Relaxed structures: KLiCu2Br4

In KLiCu2Br4, every Li atom was replaced by Na or Ag. Each began in the structure of KLiCu2Br4, and the atoms and the lattice relaxed within its symmetry.

KLiCu2Br4 (I222), relaxed in PBEsol (Quantum ESPRESSO) (doubtful: two programs disagree under PBEsol):
{"group": "I222", "cell": {"a": 6.671, "b": 7.665, "c": 8.266}, "sites": [["Br", "8k", 0.2321, 0.1805, 0.3257], ["Cu", "4j", 0, 0.5, 0.1518], ["K", "2a", 0, 0, 0], ["Li", "2c", 0, 0, 0.5]]}

KLiCu2Br4 (I222), relaxed in vdW-DF3-opt2 (Quantum ESPRESSO):
{"group": "I222", "cell": {"a": 6.744, "b": 7.711, "c": 8.147}, "sites": [["Br", "8k", 0.2314, 0.1811, 0.3252], ["Cu", "4j", 0, 0.5, 0.1561], ["K", "2a", 0, 0, 0], ["Li", "2c", 0, 0, 0.5]]}

KLiCu2Br4 (I222), relaxed in SCAN (VASP):
{"group": "I222", "cell": {"a": 6.775, "b": 7.803, "c": 8.242}, "sites": [["Br", "8k", 0.2341, 0.1763, 0.3257], ["Cu", "4j", 0, 0.5, 0.154], ["K", "2a", 0, 0, 0], ["Li", "2c", 0, 0, 0.5]]}

KLiCu2Br4 (I222), relaxed in HSEsol (VASP):
{"group": "I222", "cell": {"a": 6.721, "b": 7.748, "c": 8.288}, "sites": [["Br", "8k", 0.2327, 0.1774, 0.3286], ["Cu", "4j", 0, 0.5, 0.1581], ["K", "2a", 0, 0, 0], ["Li", "2c", 0, 0, 0.5]]}

KLiCu2Br4 (I222), relaxed in optB88-vdW (CP2K):
{"group": "I222", "cell": {"a": 6.811, "b": 7.775, "c": 8.226}, "sites": [["Br", "8k", 0.2294, 0.181, 0.3256], ["Cu", "4j", 0, 0.5, 0.1567], ["K", "2a", 0, 0, 0], ["Li", "2c", 0, 0, 0.5]]}

KNaCu2Br4 (I222), relaxed in PBEsol (Quantum ESPRESSO) (doubtful: two programs disagree under PBEsol):
{"group": "I222", "cell": {"a": 7.132, "b": 7.719, "c": 8.137}, "sites": [["Br", "8k", 0.2363, 0.3091, 0.8071], ["Cu", "4j", 0, 0.5, 0.1555], ["K", "2a", 0, 0, 0], ["Na", "2c", 0, 0, 0.5]]}

KNaCu2Br4 (I222), relaxed in vdW-DF3-opt2 (Quantum ESPRESSO):
{"group": "I222", "cell": {"a": 7.189, "b": 7.786, "c": 8.0}, "sites": [["Br", "8k", 0.2381, 0.3096, 0.8045], ["Cu", "4j", 0, 0.5, 0.1607], ["K", "2a", 0, 0, 0], ["Na", "2c", 0, 0, 0.5]]}

KNaCu2Br4 (I222), relaxed in HSE06 (VASP):
{"group": "I222", "cell": {"a": 7.288, "b": 8.043, "c": 8.525}, "sites": [["Br", "8k", 0.238, 0.3184, 0.8159], ["Cu", "4j", 0, 0.5, 0.1627], ["K", "2a", 0, 0, 0], ["Na", "2c", 0, 0, 0.5]]}

KAgCu2Br4 (I222), relaxed in PBEsol (Quantum ESPRESSO) (doubtful: two programs disagree under PBEsol):
{"group": "I222", "cell": {"a": 6.871, "b": 7.783, "c": 8.095}, "sites": [["Ag", "2c", 0, 0, 0.5], ["Br", "8k", 0.2471, 0.1844, 0.3164], ["Cu", "4j", 0, 0.5, 0.1562], ["K", "2a", 0, 0, 0]]}

KAgCu2Br4 (I222), relaxed in vdW-DF3-opt2 (Quantum ESPRESSO):
{"group": "I222", "cell": {"a": 7.02, "b": 7.826, "c": 7.901}, "sites": [["Ag", "2c", 0, 0, 0.5], ["Br", "8k", 0.2499, 0.3145, 0.8123], ["Cu", "4j", 0, 0.5, 0.1627], ["K", "2a", 0, 0, 0]]}

KAgCu2Br4 (I222), relaxed in SCAN (VASP):
{"group": "I222", "cell": {"a": 6.979, "b": 7.874, "c": 8.135}, "sites": [["Ag", "2c", 0, 0, 0.5], ["Br", "8k", 0.2494, 0.3177, 0.8161], ["Cu", "4j", 0, 0.5, 0.1548], ["K", "2a", 0, 0, 0]]}

KAgCu2Br4 (I222), relaxed in HSEsol (VASP):
{"group": "I222", "cell": {"a": 6.943, "b": 7.864, "c": 8.154}, "sites": [["Ag", "2c", 0, 0, 0.5], ["Br", "8k", 0.2485, 0.1815, 0.3188], ["Cu", "4j", 0, 0.5, 0.1627], ["K", "2a", 0, 0, 0]]}

KAgCu2Br4 (I222), relaxed in HSE06 (VASP):
{"group": "I222", "cell": {"a": 7.087, "b": 8.148, "c": 8.458}, "sites": [["Ag", "2c", 0, 0, 0.5], ["Br", "8k", 0.25, 0.325, 0.8206], ["Cu", "4j", 0, 0.5, 0.1624], ["K", "2a", 0, 0, 0]]}

KAgCu2Br4 (I222), relaxed in optB88-vdW (CP2K):
{"group": "I222", "cell": {"a": 7.116, "b": 7.892, "c": 8.005}, "sites": [["Ag", "2c", 0, 0, 0.5], ["Br", "8k", 0.25, 0.1859, 0.3117], ["Cu", "4j", 0, 0.5, 0.1621], ["K", "2a", 0, 0, 0]]}
